Hf2Ta2InGa (P2/m)

This crystal was derived from Ti4InGa (C2/m) by replacing Ti by Ta, then making a 1 + 1 superlattice of Ta and Hf (010) planes ({100} on the underlying tetragonal axes).

We optimised the atoms and lattice with plane-wave r2SCAN in VASP, keeping the symmetry. We then ran BEEF-vdW (VASP) on the result. For comparison we relaxed it with PBEsol (VASP) and the machine-learned potential PET-OMat-S.

Computing times, on virtual CPUs of a shared Intel Xeon server
Method | k-points | One run
r2SCAN (VASP) | 9×5×3 | not given
r2SCAN (GPAW) | 9×5×3 | 7.1 min on 8 CPUs
PBEsol (VASP) | 9×5×3 | not given
BEEF-vdW (VASP) | 9×5×3 | not given
PET-OMat-S | n/a | under 1 s on 1 CPU
One run is the wall time to compute the 12-atom cell from scratch, at fixed geometry with those k-points, plus any analysis of its bands, orbitals and charges, which differs between methods.

BEEF-vdW is a GGA with nonlocal correlation for dispersion forces, fitted with surface chemistry in mind. The density of states is a broadened average over interpolated bands, and can be 20% or more from the value at the Fermi level itself.

data_Hf2Ta2InGa
_symmetry_space_group_name_H-M 'P2/m'
_symmetry_Int_Tables_number 10
_cell_length_a 7.641
_cell_length_b 3.187
_cell_length_c 10.232
_cell_angle_alpha 90
_cell_angle_beta 111.78
_cell_angle_gamma 90
loop_
_atom_site_label
_atom_site_fract_x
_atom_site_fract_y
_atom_site_fract_z
Hf1 0.1721 0 0.3238
Ta1 0.8166 0.5 0.1576
Hf2 0.6548 0 0.3284
Ta2 0.3379 0.5 0.1505
Ga1 0.5 0 0
Ga2 0.5 0.5 0.5
In1 0 0 0
In2 0 0.5 0.5

Method | Formation energy (eV/atom) | Volume per atom (Å³) | Bulk modulus (GPa) | Density of states within 0.4 eV of E_F (states/eV per atom)
r2SCAN | −0.129 | 19.28 | n/a | 0.62
PBEsol | −0.110 | 18.87 | n/a | 0.68
PET-OMat-S | −0.085 | 19.58 | 131 | n/a
BEEF-vdW | n/a | n/a | n/a | 0.69

It has no band gap in r2SCAN, and the states at the Fermi level are mainly Ta d and Hf d.

At 0 K, PET-OMat-S finds no imaginary vibration in a supercell of 48 atoms.